Crystal record: Ta2Zn3Pt3 (Pmm2)

This crystal was built from TaAu3 (P-6m2) by replacing Au by Zn, then making a 1 + 1 superlattice of Zn and Pt (11-20) planes.

r2SCAN: meta-GGA DFT (our DFT code), gave the structure
HSE06: hybrid DFT (our DFT code), relaxed for itself
HISS: hybrid DFT (our DFT code), relaxed for itself

Computing times, on virtual CPUs of a shared AMD EPYC server
Method | k-points | One run
r2SCAN (our DFT code) | 12×7×4 | 1.8 min on 1 CPU
r2SCAN (GPAW) | 12×7×4 | not given
mBEEF (VASP) | 12×7×4 | not given
r2SCAN+SOC (our DFT code) | 12×7×4 | 2 min on 2 CPUs
HSE06 (our DFT code) | 11×7×4 | 75 s on 6 CPUs
HISS (our DFT code) | 11×7×4 | 86 s on 6 CPUs
One run is the wall time to compute the 8-atom cell from scratch, at fixed geometry with those k-points, plus any analysis of its bands, orbitals and charges, which differs between methods.

HSE06 tends to make a metal's bands too wide and its moments too large, so a GGA is often nearer to measurement. HISS tends to make a metal's bands too wide and its moments too large, so a GGA is often nearer to measurement. HISS is a doubly range-separated hybrid on PBE, with exact exchange only at middle range. The density of states is a broadened average over interpolated bands, and can be 20% or more from the value at the Fermi level itself.

The crystal is orthorhombic (Pmm2). Its primitive cell in POSCAR format:
Ta2Zn3Pt3
1.0
0 0 -2.8575
0 -4.7504 0
-9.0623 0 0
Ta Pt Zn
2 3 3
Direct
0 0.0189 0
0.5 0.5284 0
0 0.9472 0.5
0 0.3473 0.2472
0 0.3473 0.7528
0.5 0.444 0.5
0.5 0.8502 0.2641
0.5 0.8502 0.7359

Property | Method and value
Formation energy (eV/atom) | r2SCAN gives −0.385, HSE06 gives −0.445
Volume per atom (Å³) | r2SCAN gives 15.38, HSE06 gives 15.53, HISS gives 15.40
Density of states within 0.4 eV of E_F (states/eV per atom) | r2SCAN gives 0.50, HSE06 gives 0.42, HISS gives 0.40

It has no band gap in r2SCAN, and the states at the Fermi level are mainly Ta d and Pt d. It has none in HSE06 or HISS either. The machine-learned potential MACE-MPA-0 has no result, as it relaxes the crystal to another structure.